Relaxed structures: Mg3CdZn2S6

In Mg3CdZn2S6, a fraction x of the S atoms was replaced by Te. Every composition used one cell of 24 atoms with 12 of these sites, and the atoms and the lattice relaxed.

Mg3CdZn2S6 (Cm), relaxed in PBEsol (VASP):
{"group": "Cm", "cell": {"a": 6.827, "b": 3.946, "c": 19.519, "beta": 96.69}, "sites": [["Cd", "2a", 0.0011, 0, 0.0024], ["Mg", "2a", 0.1102, 0.5, 0.8302], ["Mg", "2a", 0.2202, 0, 0.6605], ["Mg", "2a", 0.4448, 0, 0.3351], ["S", "2a", 0.0682, 0.5, 0.7041], ["S", "2a", 0.1783, 0, 0.5341], ["S", "2a", 0.1846, 0.5, 0.0534], ["S", "2a", 0.2926, 0.5, 0.3779], ["S", "2a", 0.4022, 0, 0.2087], ["S", "2a", 0.4579, 0.5, 0.8729], ["Zn", "2a", 0.2236, 0.5, 0.1729], ["Zn", "2a", 0.3328, 0.5, 0.4976]]}

Mg3CdZn2Te6 (Cm), relaxed in PBEsol (VASP):
{"group": "Cm", "cell": {"a": 7.721, "b": 4.468, "c": 22.181, "beta": 96.66}, "sites": [["Cd", "2a", 0.0014, 0, 0.0039], ["Mg", "2a", 0.1109, 0.5, 0.8322], ["Mg", "2a", 0.2204, 0, 0.6606], ["Mg", "2a", 0.4438, 0, 0.3333], ["Te", "2a", 0.0691, 0.5, 0.7058], ["Te", "2a", 0.178, 0, 0.5338], ["Te", "2a", 0.1836, 0.5, 0.0511], ["Te", "2a", 0.2924, 0.5, 0.3781], ["Te", "2a", 0.4018, 0, 0.2062], ["Te", "2a", 0.4593, 0.5, 0.8767], ["Zn", "2a", 0.2233, 0.5, 0.1704], ["Zn", "2a", 0.3325, 0.5, 0.4977]]}
